Hexagonal Hf2Nb2C2SeS from first principles

Hf2Nb2C2SeS was modelled from HfNbCS (P-6m2) by making a 1 + 1 superlattice of S and Se (0001) planes.

How was it computed?
r2SCAN: meta-GGA DFT (VASP), gave the structure
HSE06: hybrid DFT (VASP), at the r2SCAN geometry
PBEsol: plane-wave DFT (Quantum ESPRESSO), relaxed for itself

Computing times, on virtual CPUs of a shared Intel Xeon server
Method | k-points | One run
r2SCAN (VASP) | 13×13×3 | not given
r2SCAN (GPAW) | 13×13×3 | 1.7 min on 6 CPUs
PBEsol (Quantum ESPRESSO) | 13×13×3 | not given
r2SCAN+rVV10 (VASP) | 13×13×3 | not given
mBEEF (VASP) | 13×13×3 | not given
HSE06 (VASP) | 14×14×4 | not given
RPA@r2SCAN (VASP) | n/a | not given
PBEsol+DMFT (w2dynamics) | 16×16×4 | not given
One run is the wall time to compute the 8-atom cell from scratch, at fixed geometry with those k-points, plus any analysis of its bands, orbitals and charges, which differs between methods. HSE06 (VASP) takes its exact exchange from every second k-point along each axis. The RPA's time for a cell covers about twenty starts of its program, on the primitive cell and several k-meshes, which count as one run. DMFT's k-points and times are for primitive cells, which can have fewer atoms, and one run covers its bands and all the iterations of its loop.

The formation energy's elemental references include diamond-cubic C and the S8 molecule. HSE06 tends to make a metal's bands too wide and its moments too large, so a GGA is often nearer to measurement. The density of states is a broadened average over interpolated bands, and can be 20% or more from the value at the Fermi level itself.

Where are the atoms?
data_Hf2Nb2C2SeS
_symmetry_space_group_name_H-M 'P-6m2'
_symmetry_Int_Tables_number 187
_cell_length_a 3.383
_cell_length_b 3.383
_cell_length_c 11.906
_cell_angle_alpha 90
_cell_angle_beta 90
_cell_angle_gamma 120
loop_
_atom_site_label
_atom_site_fract_x
_atom_site_fract_y
_atom_site_fract_z
C1 0.3333 0.6667 0.2519
Se1 0 0 0
S1 0.6667 0.3333 0.5
Nb1 0.6667 0.3333 0.1589
Hf1 0 0 0.3471

What is known of its stability?
At 0 K, the machine-learned potential PET-OMAD-S finds no imaginary vibration in a supercell of 32 atoms. The RPA's numerical error is about 5 meV per atom in a crystal with a clear gap and 15 in one without, or at times three times that, so it doesn't resolve smaller differences. In RPA@r2SCAN (VASP), at the r2SCAN geometry, this crystal's formation energy from the elements is −1.140 eV/atom.

What does the calculation predict?
Property | Method and value
Formation energy (eV/atom) | r2SCAN gives −1.179, PBEsol gives −1.112
Volume per atom (Å³) | r2SCAN gives 14.75, PBEsol gives 14.35
Density of states within 0.4 eV of E_F (states/eV per atom) | r2SCAN gives 0.35, HSE06 gives 0.28, PBEsol gives 0.37

It has no band gap in r2SCAN, and the states at the Fermi level are mainly Nb d and Hf d. It has none in HSE06 either. Dynamical mean-field theory (PBEsol+DMFT in w2dynamics; U = 3 eV and J = 0.48 eV on Nb d; a static U of 3 eV on S p and 3 eV on Se p) describes the paramagnet at 600 K. Such results depend on U and J, and some true Mott insulators stay metals. The paramagnet is a Fermi liquid. It has a mass enhancement of 1.1 and no large unscreened d moment.